Relaxed structures: Mg2PN3

Superlattices of Mg2PN3 and Ca2PN3 were built with (001) interfaces. Each has n planes of Mg and then n of Ca, and n was varied. Each stands free: its atoms and lattice relaxed, so the two kinds of layer share one in-plane lattice. The two pure crystals are given unstrained, in the same structure.

Mg2PN3 (Cmc21), relaxed in r2SCAN (VASP):
{"group": "Cmc2_1", "cell": {"a": 9.712, "b": 5.645, "c": 4.692}, "sites": [["Mg", "8b", 0.1634, 0.1661, 0.4982], ["N", "4a", 0, 0.3904, 0.3759], ["N", "8b", 0.1404, 0.197, 0.9499], ["P", "4a", 0, 0.3382, 0.0216]]}

CaMgPN3 (Cm), 1 + 1 superlattice, unstable to distortion according to a learned potential, relaxed in PBEsol (VASP):
{"group": "Cm", "cell": {"a": 5.964, "b": 10.304, "c": 4.811, "beta": 90.2}, "sites": [["Ca", "4b", 0.3311, 0.3383, 0.9863], ["Mg", "4b", 0.1724, 0.1577, 0.4987], ["N", "2a", 0.088, 0.5, 0.862], ["N", "2a", 0.3968, 0, 0.3683], ["N", "4b", 0.2071, 0.1325, 0.9506], ["N", "4b", 0.2987, 0.3644, 0.4719], ["P", "2a", 0.1551, 0.5, 0.5255], ["P", "2a", 0.3414, 0, 0.0168]]}

CaMgPN3 (Cm), 2 + 2 superlattice, unstable to distortion according to a learned potential, relaxed in r2SCAN (VASP):
{"group": "Cm", "cell": {"a": 5.976, "b": 10.344, "c": 9.551, "beta": 90.29}, "sites": [["Ca", "4b", 0.1624, 0.1615, 0.5138], ["Ca", "4b", 0.324, 0.3417, 0.2493], ["Mg", "4b", 0.1783, 0.1583, 0.0006], ["Mg", "4b", 0.3303, 0.3396, 0.7662], ["N", "2a", 0.0796, 0.5, 0.3262], ["N", "2a", 0.1027, 0.5, 0.8102], ["N", "2a", 0.3994, 0, 0.5752], ["N", "2a", 0.4182, 0, 0.0594], ["N", "4b", 0.2048, 0.1349, 0.778], ["N", "4b", 0.2061, 0.1322, 0.2522], ["N", "4b", 0.2834, 0.3691, 0.5307], ["N", "4b", 0.3096, 0.3644, 0.0028], ["P", "2a", 0.1455, 0.5, 0.4985], ["P", "2a", 0.169, 0.5, 0.9795], ["P", "2a", 0.3429, 0, 0.7447], ["P", "2a", 0.3451, 0, 0.2317]]}

CaMgPN3 (Cm), 2 + 2 superlattice, unstable to distortion according to a learned potential, relaxed in PBEsol (VASP):
{"group": "Cm", "cell": {"a": 5.977, "b": 10.324, "c": 9.54, "beta": 90.26}, "sites": [["Ca", "4b", 0.1625, 0.1617, 0.5139], ["Ca", "4b", 0.3253, 0.3413, 0.2496], ["Mg", "4b", 0.1775, 0.1586, 0.0008], ["Mg", "4b", 0.3304, 0.3394, 0.7652], ["N", "2a", 0.0827, 0.5, 0.3247], ["N", "2a", 0.103, 0.5, 0.8097], ["N", "2a", 0.3987, 0, 0.5738], ["N", "2a", 0.4154, 0, 0.0589], ["N", "4b", 0.2032, 0.1358, 0.7773], ["N", "4b", 0.2051, 0.1332, 0.254], ["N", "4b", 0.2855, 0.368, 0.5303], ["N", "4b", 0.3095, 0.3636, 0.004], ["P", "2a", 0.1472, 0.5, 0.498], ["P", "2a", 0.1684, 0.5, 0.9803], ["P", "2a", 0.3419, 0, 0.7443], ["P", "2a", 0.3445, 0, 0.2325]]}

Ca2PN3 (Cmc21), unstable to distortion according to a learned potential, relaxed in PBEsol (VASP):
{"group": "Cmc2_1", "cell": {"a": 10.782, "b": 6.133, "c": 4.952}, "sites": [["Ca", "8b", 0.1575, 0.1787, 0.5152], ["N", "4a", 0, 0.4189, 0.6483], ["N", "8b", 0.1293, 0.2082, 0.0247], ["P", "4a", 0, 0.3454, 0.9781]]}
